Relaxed structures: Co2ZrSi2

In Co2ZrSi2, one Zr atom in 5 was replaced by Zn or Ga. All runs used one cell of 25 atoms, in which the atoms and the lattice relaxed.

Zn substituting for Zr in Co2ZrSi2 (I4/mmm), 1 in 5, relaxed in r2SCAN:
{"group": "I4/m", "cell": {"a": 8.33, "c": 9.551}, "sites": [["Co", "4d", 0, 0.5, 0.25], ["Co", "16i", 0.099, 0.8002, 0.2453], ["Si", "4e", 0, 0, 0.377], ["Si", "16i", 0.1027, 0.3026, 0.1234], ["Zn", "2a", 0, 0, 0], ["Zr", "8h", 0.1006, 0.299, 0.5]]}

Zn substituting for Zr in Co2ZrSi2 (I4/mmm), 1 in 5, relaxed in PBEsol:
{"group": "I4/m", "cell": {"a": 8.298, "c": 9.527}, "sites": [["Co", "4d", 0, 0.5, 0.25], ["Co", "16i", 0.0987, 0.8005, 0.2447], ["Si", "4e", 0, 0, 0.3775], ["Si", "16i", 0.1034, 0.3032, 0.123], ["Zn", "2a", 0, 0, 0], ["Zr", "8h", 0.1004, 0.2993, 0.5]]}

Zn substituting for Zr in Co2ZrSi2 (I4/mmm), 1 in 5, relaxed in r2SCAN+rVV10:
{"group": "I4/m", "cell": {"a": 8.31, "c": 9.534}, "sites": [["Co", "4d", 0, 0.5, 0.25], ["Co", "16i", 0.099, 0.8002, 0.2453], ["Si", "4e", 0, 0, 0.3771], ["Si", "16i", 0.1026, 0.3025, 0.1232], ["Zn", "2a", 0, 0, 0], ["Zr", "8h", 0.1006, 0.299, 0.5]]}

Zn substituting for Zr in Co2ZrSi2 (I4/mmm), 1 in 5, relaxed in HSE06:
{"group": "I4/m", "cell": {"a": 8.309, "c": 9.478}, "sites": [["Co", "4d", 0, 0.5, 0.25], ["Co", "16i", 0.0994, 0.8, 0.2452], ["Si", "4e", 0, 0, 0.3753], ["Si", "16i", 0.1025, 0.3027, 0.125], ["Zn", "2a", 0, 0, 0], ["Zr", "8h", 0.1004, 0.298, 0.5]]}

Ga substituting for Zr in Co2ZrSi2 (I4/mmm), 1 in 5, relaxed in r2SCAN:
{"group": "I4", "cell": {"a": 8.331, "c": 9.64}, "sites": [["Co", "4b", 0, 0.5, 0.2536], ["Co", "8c", 0.1002, 0.7982, 0.7567], ["Co", "8c", 0.1011, 0.7993, 0.254], ["Ga", "2a", 0, 0, 0.9195], ["Si", "2a", 0, 0, 0.3807], ["Si", "2a", 0, 0, 0.6238], ["Si", "8c", 0.0982, 0.2979, 0.1272], ["Si", "8c", 0.102, 0.3051, 0.8824], ["Zr", "8c", 0.1016, 0.2986, 0.5075]]}

Ga substituting for Zr in Co2ZrSi2 (I4/mmm), 1 in 5, relaxed in PBEsol:
{"group": "I4", "cell": {"a": 8.31, "c": 9.569}, "sites": [["Co", "4b", 0, 0.5, 0.2526], ["Co", "8c", 0.0994, 0.7991, 0.7585], ["Co", "8c", 0.0999, 0.8002, 0.251], ["Ga", "2a", 0, 0, 0.9376], ["Si", "2a", 0, 0, 0.3811], ["Si", "2a", 0, 0, 0.6247], ["Si", "8c", 0.1006, 0.3001, 0.1263], ["Si", "8c", 0.1035, 0.3063, 0.8814], ["Zr", "8c", 0.1016, 0.2986, 0.5062]]}

Ga substituting for Zr in Co2ZrSi2 (I4/mmm), 1 in 5, relaxed in r2SCAN+rVV10:
{"group": "I4", "cell": {"a": 8.311, "c": 9.618}, "sites": [["Co", "4b", 0, 0.5, 0.2534], ["Co", "8c", 0.1001, 0.7983, 0.7569], ["Co", "8c", 0.1009, 0.7994, 0.2536], ["Ga", "2a", 0, 0, 0.9219], ["Si", "2a", 0, 0, 0.3809], ["Si", "2a", 0, 0, 0.6239], ["Si", "8c", 0.0984, 0.298, 0.127], ["Si", "8c", 0.1021, 0.3052, 0.8824], ["Zr", "8c", 0.1015, 0.2986, 0.5073]]}

Ga substituting for Zr in Co2ZrSi2 (I4/mmm), 1 in 5, relaxed in HSE06:
{"group": "I4", "cell": {"a": 8.313, "c": 9.539}, "sites": [["Co", "4b", 0, 0.5, 0.2533], ["Co", "8c", 0.0996, 0.7995, 0.7583], ["Co", "8c", 0.1008, 0.7993, 0.2518], ["Ga", "2a", 0, 0, 0.9311], ["Si", "2a", 0, 0, 0.3783], ["Si", "2a", 0, 0, 0.6244], ["Si", "8c", 0.0996, 0.2993, 0.1286], ["Si", "8c", 0.1027, 0.3061, 0.8804], ["Zr", "8c", 0.1012, 0.2977, 0.5064]]}
